Relaxed structures: Mg2Sn5

Films of Mg2Sn5 with (100) faces were cut to different thicknesses. Each has the bulk's composition, and bare surfaces. The in-plane lattice was held at the bulk's, and all atoms relaxed.

The (100) surface of Mg2Sn5 (P4/mbm), 5.2 Å film, relaxed in PBEsol:
7
Lattice="10.3921 0 0 0 3.2385 0 0 0 17.2124" pbc="T T F"
Sn 6.07 1.619 6.149
Mg 8.271 0 7.411
Sn 3.796 1.619 7.924
Sn 0 1.619 8.606
Sn 6.596 1.619 9.288
Mg 2.121 0 9.802
Sn 4.322 1.619 11.064

The (100) surface of Mg2Sn5 (P4/mbm), 10.4 Å film, relaxed in PBEsol:
14
Lattice="10.3921 0 0 0 3.2385 0 0 0 22.4086" pbc="T T F"
Sn 6.035 1.619 6.506
Mg 8.38 0 7.639
Sn 0.499 1.619 7.95
Sn 3.621 1.619 8.319
Sn 6.53 1.619 9.528
Mg 1.851 0 10.29
Sn 9.457 1.619 10.786
Sn 4.261 1.619 11.622
Mg 7.047 0 12.119
Sn 1.334 1.619 12.88
Sn 8.817 1.619 14.089
Sn 5.695 1.619 14.458
Mg 3.184 0 14.77
Sn 0.839 1.619 15.903

The (100) surface of Mg2Sn5 (P4/mbm), 15.6 Å film, relaxed in PBEsol:
21
Lattice="10.3921 0 0 0 3.2385 0 0 0 27.6049" pbc="T T F"
Sn 5.915 1.619 6.676
Mg 8.429 0 6.989
Sn 3.18 1.619 7.958
Sn 0.119 1.619 8.422
Sn 7.234 1.619 9.435
Mg 1.833 0 10.428
Sn 4.448 1.619 10.769
Sn 9.701 1.619 11.511
Mg 7.072 0 12.028
Sn 2.019 1.619 13.115
Sn 5.196 1.619 13.802
Sn 8.374 1.619 14.49
Mg 3.32 0 15.577
Sn 0.691 1.619 16.094
Sn 5.944 1.619 16.836
Mg 8.559 0 17.177
Sn 3.158 1.619 18.17
Sn 10.273 1.619 19.183
Sn 7.212 1.619 19.647
Mg 1.963 0 20.616
Sn 4.477 1.619 20.929
